Relaxed structures: Sn3GeSi6

In Sn3GeSi6, every Sn atom was replaced by C or Pb. Each began in the structure of Sn3GeSi6, and the atoms and the lattice relaxed within its symmetry.

Sn3GeSi6 (R3m), relaxed in optB88-vdW (VASP):
{"group": "R3m", "cell": {"a": 4.141, "c": 51.028}, "sites": [["Ge", "3a", 0, 0, 0.0524], ["Si", "3a", 0, 0, 0.0997], ["Si", "3a", 0, 0, 0.3004], ["Si", "3a", 0, 0, 0.5035], ["Si", "3a", 0, 0, 0.6473], ["Si", "3a", 0, 0, 0.8504], ["Si", "3a", 0, 0, 0.8967], ["Sn", "3a", 0, 0, 0.2488], ["Sn", "3a", 0, 0, 0.4518], ["Sn", "3a", 0, 0, 0.6989]]}

Sn3GeSi6 (R3m), relaxed in HISS (our DFT code):
{"group": "R3m", "cell": {"a": 4.078, "c": 50.192}, "sites": [["Ge", "3a", 0, 0, 0.0523], ["Si", "3a", 0, 0, 0.0995], ["Si", "3a", 0, 0, 0.3005], ["Si", "3a", 0, 0, 0.503], ["Si", "3a", 0, 0, 0.6478], ["Si", "3a", 0, 0, 0.8503], ["Si", "3a", 0, 0, 0.897], ["Sn", "3a", 0, 0, 0.2489], ["Sn", "3a", 0, 0, 0.4514], ["Sn", "3a", 0, 0, 0.6993]]}

Sn3GeSi6 (R3m), relaxed in rev-vdW-DF2 (CP2K):
{"group": "R3m", "cell": {"a": 4.142, "c": 51.002}, "sites": [["Ge", "3a", 0, 0, 0.0525], ["Si", "3a", 0, 0, 0.0997], ["Si", "3a", 0, 0, 0.3004], ["Si", "3a", 0, 0, 0.5035], ["Si", "3a", 0, 0, 0.6473], ["Si", "3a", 0, 0, 0.8505], ["Si", "3a", 0, 0, 0.8967], ["Sn", "3a", 0, 0, 0.2487], ["Sn", "3a", 0, 0, 0.4517], ["Sn", "3a", 0, 0, 0.699]]}

C3GeSi6 (R3m), relaxed in r2SCAN (our DFT code):
{"group": "R3m", "cell": {"a": 3.35, "c": 43.288}, "sites": [["C", "3a", 0, 0, 0.3018], ["C", "3a", 0, 0, 0.5512], ["C", "3a", 0, 0, 0.748], ["Ge", "3a", 0, 0, 0.953], ["Si", "3a", 0, 0, 0.0942], ["Si", "3a", 0, 0, 0.1482], ["Si", "3a", 0, 0, 0.3453], ["Si", "3a", 0, 0, 0.507], ["Si", "3a", 0, 0, 0.7039], ["Si", "3a", 0, 0, 0.8973]]}

C3GeSi6 (R3m), relaxed in HSE06 (our DFT code):
{"group": "R3m", "cell": {"a": 3.339, "c": 43.262}, "sites": [["C", "3a", 0, 0, 0.3018], ["C", "3a", 0, 0, 0.5512], ["C", "3a", 0, 0, 0.748], ["Ge", "3a", 0, 0, 0.9531], ["Si", "3a", 0, 0, 0.0941], ["Si", "3a", 0, 0, 0.1481], ["Si", "3a", 0, 0, 0.3452], ["Si", "3a", 0, 0, 0.5072], ["Si", "3a", 0, 0, 0.704], ["Si", "3a", 0, 0, 0.8973]]}

C3GeSi6 (R3m), relaxed in HISS (our DFT code):
{"group": "R3m", "cell": {"a": 3.348, "c": 42.802}, "sites": [["C", "3a", 0, 0, 0.3017], ["C", "3a", 0, 0, 0.5511], ["C", "3a", 0, 0, 0.748], ["Ge", "3a", 0, 0, 0.9532], ["Si", "3a", 0, 0, 0.0943], ["Si", "3a", 0, 0, 0.1487], ["Si", "3a", 0, 0, 0.3455], ["Si", "3a", 0, 0, 0.5067], ["Si", "3a", 0, 0, 0.7038], ["Si", "3a", 0, 0, 0.8972]]}

Pb3GeSi6 (R3m), relaxed in r2SCAN (our DFT code):
{"group": "R3m", "cell": {"a": 4.164, "c": 51.732}, "sites": [["Ge", "3a", 0, 0, 0.9466], ["Pb", "3a", 0, 0, 0.3014], ["Pb", "3a", 0, 0, 0.5477], ["Pb", "3a", 0, 0, 0.7514], ["Si", "3a", 0, 0, 0.1041], ["Si", "3a", 0, 0, 0.1494], ["Si", "3a", 0, 0, 0.3534], ["Si", "3a", 0, 0, 0.4957], ["Si", "3a", 0, 0, 0.6994], ["Si", "3a", 0, 0, 0.9009]]}

Pb3GeSi6 (R3m), relaxed in optB88-vdW (VASP):
{"group": "R3m", "cell": {"a": 4.206, "c": 52.831}, "sites": [["Ge", "3a", 0, 0, 0.9462], ["Pb", "3a", 0, 0, 0.3018], ["Pb", "3a", 0, 0, 0.5471], ["Pb", "3a", 0, 0, 0.7515], ["Si", "3a", 0, 0, 0.1046], ["Si", "3a", 0, 0, 0.1492], ["Si", "3a", 0, 0, 0.3538], ["Si", "3a", 0, 0, 0.4952], ["Si", "3a", 0, 0, 0.6996], ["Si", "3a", 0, 0, 0.9009]]}

Pb3GeSi6 (R3m), relaxed in HSE06 (our DFT code):
{"group": "R3m", "cell": {"a": 4.161, "c": 51.427}, "sites": [["Ge", "3a", 0, 0, 0.0532], ["Pb", "3a", 0, 0, 0.2486], ["Pb", "3a", 0, 0, 0.4521], ["Pb", "3a", 0, 0, 0.6988], ["Si", "3a", 0, 0, 0.0993], ["Si", "3a", 0, 0, 0.3006], ["Si", "3a", 0, 0, 0.5041], ["Si", "3a", 0, 0, 0.6468], ["Si", "3a", 0, 0, 0.8505], ["Si", "3a", 0, 0, 0.8961]]}

Pb3GeSi6 (R3m), relaxed in HISS (our DFT code):
{"group": "R3m", "cell": {"a": 4.138, "c": 51.024}, "sites": [["Ge", "3a", 0, 0, 0.947], ["Pb", "3a", 0, 0, 0.3009], ["Pb", "3a", 0, 0, 0.5482], ["Pb", "3a", 0, 0, 0.7513], ["Si", "3a", 0, 0, 0.1038], ["Si", "3a", 0, 0, 0.1496], ["Si", "3a", 0, 0, 0.3529], ["Si", "3a", 0, 0, 0.4962], ["Si", "3a", 0, 0, 0.6993], ["Si", "3a", 0, 0, 0.9007]]}

Pb3GeSi6 (R3m), relaxed in rev-vdW-DF2 (CP2K):
{"group": "R3m", "cell": {"a": 4.215, "c": 52.616}, "sites": [["Ge", "3a", 0, 0, 0.9463], ["Pb", "3a", 0, 0, 0.3016], ["Pb", "3a", 0, 0, 0.5474], ["Pb", "3a", 0, 0, 0.7516], ["Si", "3a", 0, 0, 0.1045], ["Si", "3a", 0, 0, 0.1492], ["Si", "3a", 0, 0, 0.3537], ["Si", "3a", 0, 0, 0.4953], ["Si", "3a", 0, 0, 0.6996], ["Si", "3a", 0, 0, 0.9008]]}

Pb3GeSi6 (R3m), held on the lattice of Sn3GeSi6, relaxed in r2SCAN (our DFT code):
{"group": "R3m", "cell": {"a": 4.102, "c": 50.485}, "sites": [["Ge", "3a", 0, 0, 0.9468], ["Pb", "3a", 0, 0, 0.3017], ["Pb", "3a", 0, 0, 0.5475], ["Pb", "3a", 0, 0, 0.7512], ["Si", "3a", 0, 0, 0.104], ["Si", "3a", 0, 0, 0.1497], ["Si", "3a", 0, 0, 0.3538], ["Si", "3a", 0, 0, 0.4955], ["Si", "3a", 0, 0, 0.6991], ["Si", "3a", 0, 0, 0.9008]]}

Pb3GeSi6 (R3m), held on the lattice of Sn3GeSi6, relaxed in HSE06 (our DFT code):
{"group": "R3m", "cell": {"a": 4.098, "c": 50.437}, "sites": [["Ge", "3a", 0, 0, 0.053], ["Pb", "3a", 0, 0, 0.2488], ["Pb", "3a", 0, 0, 0.4522], ["Pb", "3a", 0, 0, 0.6986], ["Si", "3a", 0, 0, 0.0994], ["Si", "3a", 0, 0, 0.3008], ["Si", "3a", 0, 0, 0.5042], ["Si", "3a", 0, 0, 0.6466], ["Si", "3a", 0, 0, 0.8503], ["Si", "3a", 0, 0, 0.8961]]}

Pb3GeSi6 (R3m), held on the lattice of Sn3GeSi6, relaxed in HISS (our DFT code):
{"group": "R3m", "cell": {"a": 4.078, "c": 50.179}, "sites": [["Ge", "3a", 0, 0, 0.0529], ["Pb", "3a", 0, 0, 0.2488], ["Pb", "3a", 0, 0, 0.4519], ["Pb", "3a", 0, 0, 0.6989], ["Si", "3a", 0, 0, 0.0994], ["Si", "3a", 0, 0, 0.3007], ["Si", "3a", 0, 0, 0.5039], ["Si", "3a", 0, 0, 0.647], ["Si", "3a", 0, 0, 0.8503], ["Si", "3a", 0, 0, 0.8962]]}
